Computed properties of HgHF (P4/nmm)

This crystal was built from CaF2 (Fm-3m) by replacing 50% of the F by H in an ordered pattern, then rearranging the H and F atoms into a pattern of space group P4/nmm, then replacing Ca by Hg.

How was it computed?
We optimised the atoms and lattice with plane-wave r2SCAN in VASP, keeping the symmetry. We then ran RPA@r2SCAN (VASP) on the result. For comparison we relaxed it with the machine-learned potential SevenNet-l3i5.

Computing times, on virtual CPUs of a shared Intel Xeon server
Method | k-points | One run
r2SCAN (VASP) | 9×9×6 | not given
r2SCAN (GPAW) | 9×9×6 | 2.9 min on 2 CPUs
TPSS (Quantum ESPRESSO) | 9×9×6 | not given
HSE06 (VASP) | 5×5×4 | not given
RPA@r2SCAN (VASP) | n/a | not given
SevenNet-l3i5 | n/a | under 1 s on 1 CPU
One run is the wall time to compute the 6-atom cell from scratch, at fixed geometry with those k-points, plus any analysis of its bands, orbitals and charges, which differs between methods. The RPA's time for a cell covers about twenty starts of its program, on the primitive cell and several k-meshes, which count as one run.

A machine-learned potential finds that this structure, once disturbed, distorts and gains at least 296 meV per atom. The RPA's numerical error is about 5 meV per atom in a crystal with a clear gap and 15 in one without, or at times three times that, so it doesn't resolve smaller differences. The density of states is a broadened average over interpolated bands, and can be 20% or more from the value at the Fermi level itself.

Where are the atoms?
The crystal is tetragonal (P4/nmm). Its primitive cell in POSCAR format:
HgHF
1.0
-2.7145 0 -2.7145
2.7145 0 -2.7145
0 -4.9872 0
H F Hg
2 2 2
Direct
0.5 0 0.75
0 0.5 0.75
0 0.5 0.25
0.5 0 0.25
0 0 0.9452
0.5 0.5 0.5548

What is known of its stability?
At 0 K, PBEsol in the program VASP finds it unstable, with imaginary vibration at the zone centre (down to 839i cm⁻¹).

What does the calculation predict?
Method | Formation energy (eV/atom) | Volume per atom (Å³) | Density of states at E_F (states/eV per atom) | Highest phonon at Γ (cm⁻¹)
r2SCAN | −0.403 | 12.25 | 0.16 | n/a
RPA@r2SCAN | −0.262 | n/a | n/a | n/a
SevenNet-l3i5 | −0.423 | 12.29 | n/a | 634

It has no band gap in r2SCAN. GAM in the program VASP disagrees on the volume per atom, giving 13.76 Å³.